Relaxed structures: Pt4Pd3Sb

Films of Pt4Pd3Sb with (100) faces were cut to different thicknesses. Each has the bulk's composition, and bare surfaces. Indices refer to the conventional cell of the ordered crystal (I4/mmm). The in-plane lattice was held at the bulk's, and all atoms relaxed.

Pt4Pd3Sb (I4/mmm), relaxed in PBEsol:
{"group": "I4/mmm", "cell": {"a": 3.983, "c": 15.539}, "sites": [["Pd", "2a", 0, 0, 0], ["Pd", "4e", 0, 0, 0.2487], ["Pt", "8g", 0, 0.5, 0.1262], ["Sb", "2b", 0, 0, 0.5]]}

The (100) surface of Pt4Pd3Sb (I4/mmm), 4.0 Å film, relaxed in r2SCAN:
16
Lattice="4.0126 0.0009 0 -0.0035 15.6027 0 0 0 14.9874" pbc="T T F"
Pd 2.005 3.897 6.446
Pd 2.004 7.803 6.429
Pd 2.003 11.709 6.446
Sb 2.006 0.002 6.505
Pt 4.012 1.995 6.602
Pt 4.011 5.86 6.625
Pt 4.01 9.747 6.625
Pt 4.009 13.613 6.602
Pt 2.005 1.945 8.362
Pt 2.004 5.811 8.385
Pt 2.004 9.796 8.385
Pt 2.003 13.661 8.362
Pd 4.011 3.909 8.542
Sb 4.01 7.804 8.483
Pd 4.009 11.699 8.542
Pd 4.012 0.002 8.558

The (100) surface of Pt4Pd3Sb (I4/mmm), 4.0 Å film, relaxed in PBEsol:
16
Lattice="3.9834 0.0008 0 -0.004 15.5369 0 0 0 14.9874" pbc="T T F"
Sb 1.991 0.002 6.465
Pd 1.99 3.89 6.463
Pd 1.989 7.77 6.509
Pd 1.988 11.651 6.463
Pt 3.982 2.011 6.583
Pt 3.981 5.828 6.647
Pt 3.98 9.713 6.646
Pt 3.979 13.53 6.583
Pt 1.991 1.944 8.341
Pt 1.988 13.596 8.341
Pt 1.99 5.761 8.405
Pt 1.989 9.779 8.405
Pd 3.983 0.002 8.478
Pd 3.982 3.883 8.525
Sb 3.981 7.771 8.522
Pd 3.98 11.658 8.525

The (100) surface of Pt4Pd3Sb (I4/mmm), 6.0 Å film, relaxed in r2SCAN:
24
Lattice="4.0126 0.0009 0 -0.0035 15.6027 0 0 0 16.9741" pbc="T T F"
Sb 2.006 0.002 6.326
Pt 4.012 1.865 6.534
Pd 2.005 3.82 6.454
Pd 2.003 11.787 6.454
Pt 4.009 13.743 6.533
Pd 2.004 7.804 6.647
Pt 4.011 5.778 6.692
Pt 4.01 9.83 6.692
Pd 4.012 0.003 8.487
Pt 2.005 1.872 8.487
Pd 4.011 3.747 8.487
Pt 2.004 5.645 8.487
Sb 4.01 7.804 8.487
Pt 2.003 9.962 8.487
Pd 4.009 11.861 8.487
Pt 2.003 13.735 8.487
Pt 4.011 5.778 10.282
Pd 2.004 7.804 10.327
Pt 4.01 9.83 10.282
Pt 4.012 1.865 10.441
Pt 4.009 13.743 10.44
Pd 2.005 3.82 10.52
Pd 2.003 11.787 10.52
Sb 2.006 0.002 10.648

The (100) surface of Pt4Pd3Sb (I4/mmm), 6.0 Å film, relaxed in PBEsol:
24
Lattice="3.9834 0.0008 0 -0.004 15.5369 0 0 0 16.9741" pbc="T T F"
Sb 1.991 0.002 6.344
Pd 1.99 3.818 6.484
Pd 1.988 11.724 6.484
Pt 3.982 1.886 6.563
Pt 3.979 13.657 6.564
Pt 3.981 5.756 6.683
Pd 1.989 7.771 6.652
Pt 3.98 9.786 6.683
Pd 3.983 0.003 8.487
Pt 1.991 1.883 8.486
Pd 3.982 3.762 8.487
Pt 1.99 5.641 8.487
Sb 3.981 7.771 8.487
Pt 1.988 9.9 8.487
Pd 3.98 11.78 8.487
Pt 1.988 13.659 8.488
Pt 3.981 5.756 10.292
Pd 1.989 7.771 10.322
Pt 3.98 9.786 10.291
Pt 3.982 1.885 10.411
Pt 3.979 13.656 10.411
Pd 1.99 3.817 10.49
Pd 1.988 11.723 10.491
Sb 1.991 0.002 10.63

The (100) surface of Pt4Pd3Sb (I4/mmm), 7.9 Å film, relaxed in r2SCAN:
32
Lattice="4.0126 0.0009 0 -0.0035 15.6027 0 0 0 18.9608" pbc="T T F"
Pd 2.004 7.804 6.392
Sb 2.005 0.003 6.454
Pd 2.005 3.757 6.504
Pt 4.01 5.698 6.548
Pt 4.01 9.911 6.548
Pd 2.003 11.851 6.504
Pt 4.011 1.801 6.678
Pt 4.009 13.808 6.678
Sb 4.01 7.804 8.178
Pt 2.004 5.739 8.386
Pt 2.003 9.87 8.386
Pd 4.011 3.816 8.499
Pd 4.009 11.793 8.499
Pt 2.005 1.888 8.6
Pt 2.002 13.72 8.6
Pd 4.012 0.003 8.81
Pd 2.004 7.804 10.151
Pt 4.01 5.919 10.36
Pt 4.01 9.69 10.36
Pd 2.005 3.991 10.462
Pd 2.003 11.617 10.462
Pt 4.011 2.069 10.575
Pt 4.009 13.54 10.575
Sb 2.005 0.003 10.783
Pt 2.004 6.006 12.283
Pt 2.003 9.602 12.283
Pt 2.005 2.109 12.413
Pt 2.002 13.499 12.413
Pd 4.011 4.05 12.457
Sb 4.01 7.804 12.507
Pd 4.009 11.559 12.457
Pd 4.012 0.003 12.569

The (100) surface of Pt4Pd3Sb (I4/mmm), 7.9 Å film, relaxed in PBEsol:
32
Lattice="3.9834 0.0008 0 -0.004 15.5369 0 0 0 18.9608" pbc="T T F"
Sb 1.991 0.003 6.448
Pd 1.989 7.771 6.436
Pd 1.99 3.756 6.54
Pd 1.988 11.786 6.54
Pt 3.981 5.677 6.569
Pt 3.98 9.866 6.569
Pt 3.982 1.827 6.684
Pt 3.979 13.715 6.684
Sb 3.981 7.771 8.219
Pt 1.989 5.727 8.411
Pt 1.988 9.815 8.411
Pd 3.982 3.812 8.51
Pd 3.98 11.73 8.51
Pt 1.99 1.887 8.592
Pt 1.987 13.655 8.592
Pd 3.983 0.003 8.758
Pd 1.989 7.771 10.203
Pt 3.981 5.887 10.369
Pt 3.98 9.656 10.369
Pt 3.982 2.047 10.549
Pd 1.99 3.962 10.451
Pd 1.988 11.581 10.451
Pt 3.979 13.496 10.549
Sb 1.991 0.003 10.742
Pt 1.989 5.947 12.277
Pt 1.988 9.596 12.277
Pt 1.99 2.097 12.392
Pd 3.982 4.018 12.421
Pd 3.98 11.525 12.421
Pt 1.988 13.445 12.392
Pd 3.983 0.003 12.525
Sb 3.981 7.772 12.513

The (100) surface of Pt4Pd3Sb (I4/mmm), 9.9 Å film, relaxed in r2SCAN:
40
Lattice="4.0126 0.0009 0 -0.0035 15.6027 0 0 0 20.9476" pbc="T T F"
Sb 2.005 0.003 6.324
Pd 2.004 3.887 6.512
Pd 2.004 7.804 6.469
Pd 2.003 11.722 6.512
Pt 4.011 1.913 6.562
Pt 4.01 5.792 6.617
Pt 4.009 9.818 6.617
Pt 4.009 13.697 6.562
Sb 4.01 7.805 8.356
Pd 4.012 0.004 8.496
Pt 2.005 1.925 8.471
Pd 4.011 3.858 8.509
Pt 2.004 5.818 8.518
Pt 2.003 9.791 8.518
Pd 4.009 11.752 8.509
Pt 2.002 13.684 8.471
Sb 2.005 0.003 10.474
Pt 4.011 1.94 10.474
Pd 2.004 3.892 10.474
Pt 4.01 5.867 10.474
Pd 2.004 7.804 10.474
Pt 4.009 9.743 10.474
Pd 2.003 11.717 10.474
Pt 4.009 13.67 10.474
Pd 4.011 3.858 12.439
Pt 2.004 5.818 12.43
Pt 2.003 9.791 12.43
Pd 4.009 11.752 12.439
Pd 4.012 0.004 12.452
Pt 2.005 1.925 12.477
Pt 2.002 13.684 12.477
Sb 4.01 7.805 12.592
Pt 4.01 5.792 14.331
Pt 4.009 9.818 14.331
Pt 4.011 1.913 14.386
Pd 2.004 3.887 14.435
Pd 2.003 11.722 14.435
Pt 4.009 13.697 14.386
Pd 2.004 7.804 14.479
Sb 2.005 0.003 14.623

The (100) surface of Pt4Pd3Sb (I4/mmm), 9.9 Å film, relaxed in PBEsol:
40
Lattice="3.9834 0.0008 0 -0.004 15.5369 0 0 0 20.9476" pbc="T T F"
Sb 1.991 0.003 6.342
Pd 1.99 3.867 6.55
Pd 1.989 7.771 6.521
Pd 1.988 11.676 6.55
Pt 3.982 1.925 6.59
Pt 3.981 5.76 6.637
Pt 3.98 9.784 6.637
Pt 3.979 13.619 6.59
Sb 3.98 7.772 8.383
Pd 3.982 0.003 8.497
Pt 1.99 1.924 8.488
Pd 3.982 3.843 8.525
Pt 1.989 5.78 8.528
Pt 1.988 9.763 8.527
Pd 3.979 11.701 8.525
Pt 1.987 13.619 8.488
Sb 1.991 0.003 10.474
Pt 3.982 1.935 10.474
Pd 1.99 3.878 10.474
Pt 3.981 5.838 10.474
Pd 1.989 7.772 10.474
Pt 3.98 9.706 10.474
Pd 1.988 11.665 10.474
Pt 3.979 13.609 10.474
Pd 3.982 3.843 12.423
Pt 1.989 5.78 12.42
Pt 1.988 9.763 12.42
Pd 3.979 11.701 12.423
Pd 3.982 0.003 12.45
Pt 1.99 1.924 12.46
Pt 1.987 13.619 12.46
Sb 3.981 7.772 12.565
Pt 3.981 5.76 14.311
Pt 3.98 9.784 14.31
Pt 3.982 1.925 14.357
Pd 1.99 3.867 14.398
Pd 1.989 7.772 14.427
Pd 1.988 11.676 14.398
Pt 3.979 13.619 14.357
Sb 1.991 0.003 14.606
